Relaxed structures: GeTe

The outermost plane of Ge on both faces of a (100) film of GeTe was replaced by Cd, Sn or Pb. The film has 8 atoms in its cell. They relaxed, at the in-plane lattice that an earlier step gave it.

A (100) film of GeTe, about 12 Å thick, relaxed in LDA (GPAW):
8
Lattice="4.1351 0 0 0 4.1307 0 0 0 21.9843" pbc="T T F"
Te 1.034 1.057 6.553
Ge 3.101 3.251 6.84
Ge 1.034 1.145 9.302
Te 3.101 3.12 9.557
Te 1.034 1.011 12.428
Ge 3.101 2.986 12.682
Ge 1.034 0.88 15.144
Te 3.101 3.074 15.432

A (100) film of GeTe, about 12 Å thick, with Cd for the outermost Ge, relaxed in LDA (GPAW):
8
Lattice="4.1351 0 0 0 4.1307 0 0 0 21.8785" pbc="T T F"
Te 1.034 1.145 6.356
Cd 3.101 3.218 6.714
Ge 1.034 1.149 9.218
Te 3.101 3.121 9.559
Te 1.034 1.009 12.32
Ge 3.101 2.982 12.66
Cd 1.034 0.913 15.164
Te 3.101 2.986 15.522

A (100) film of GeTe, about 12 Å thick, with Sn for the outermost Ge, relaxed in LDA (GPAW):
8
Lattice="4.1351 0 0 0 4.1307 0 0 0 21.8785" pbc="T T F"
Te 1.034 1.033 6.462
Sn 3.101 3.099 6.671
Ge 1.034 1.033 9.313
Te 3.101 3.098 9.575
Te 1.034 1.032 12.304
Ge 3.101 3.097 12.566
Sn 1.034 1.032 15.208
Te 3.101 3.098 15.416

A (100) film of GeTe, about 12 Å thick, with Pb for the outermost Ge, relaxed in LDA (GPAW):
8
Lattice="4.1351 0 0 0 4.1307 0 0 0 21.8785" pbc="T T F"
Te 1.034 3.097 5.685
Pb 3.101 1.032 6.787
Ge 1.034 1.036 9.481
Te 3.101 3.099 9.655
Te 1.034 1.031 12.224
Ge 3.101 3.095 12.398
Pb 1.034 3.099 15.091
Te 3.101 1.033 16.193
